Relaxed structures: WMoS2Te2

In a sheet of WMoS2Te2, every Mo atom was replaced by Nb or Ta. Each began in the structure of WMoS2Te2, and the atoms and the in-plane lattice relaxed within its symmetry.

A sheet of WTaS2Te2, relaxed in PBEsol (VASP):
6
Lattice="3.4067 0 0 0 5.9165 0 0 0 16.422" pbc="T T F"
S 1.703 4.955 6.536
S 0 1.941 6.575
Ta 0 3.971 7.947
W 1.703 0.97 7.987
Te 0 1.96 9.868
Te 1.703 4.95 9.913
